Relaxed structures: PtPdAu2

A uniaxial stress strained PtPdAu2 along [001]. Positive strain is tensile. Indices refer to the conventional cell of the ordered crystal (P2/m). On the hexagonal axes of the simpler crystal in which Pd and Pt aren't told apart, [001] is of the type <10-10>. The atoms and the rest of the lattice relaxed, so that the only stress is the imposed one.

PtPdAu2 (P2/m), +0.5% uniaxial strain along [001], relaxed in PBE (Quantum ESPRESSO):
{"group": "P2/m", "cell": {"a": 4.958, "b": 2.86, "c": 4.989, "beta": 109.82}, "sites": [["Au", "1a", 0, 0, 0], ["Au", "1f", 0, 0.5, 0.5], ["Pd", "1e", 0.5, 0.5, 0], ["Pt", "1g", 0.5, 0, 0.5]]}

PtPdAu2 (P2/m), +1% uniaxial strain along [001], relaxed in PBE (Quantum ESPRESSO):
{"group": "P2/m", "cell": {"a": 4.957, "b": 2.855, "c": 5.013, "beta": 110.07}, "sites": [["Au", "1a", 0, 0, 0], ["Au", "1f", 0, 0.5, 0.5], ["Pd", "1e", 0.5, 0.5, 0], ["Pt", "1g", 0.5, 0, 0.5]]}

PtPdAu2 (P2/m), +1.5% uniaxial strain along [001], relaxed in PBE (Quantum ESPRESSO):
{"group": "P2/m", "cell": {"a": 4.956, "b": 2.85, "c": 5.038, "beta": 110.31}, "sites": [["Au", "1a", 0, 0, 0], ["Au", "1f", 0, 0.5, 0.5], ["Pd", "1e", 0.5, 0.5, 0], ["Pt", "1g", 0.5, 0, 0.5]]}

PtPdAu2 (P2/m), +1.5% uniaxial strain along [001], other dimensions held, relaxed in PBE (Quantum ESPRESSO):
{"group": "P2/m", "cell": {"a": 4.967, "b": 2.866, "c": 5.038, "beta": 109.86}, "sites": [["Au", "1a", 0, 0, 0], ["Au", "1f", 0, 0.5, 0.5], ["Pd", "1e", 0.5, 0.5, 0], ["Pt", "1g", 0.5, 0, 0.5]]}
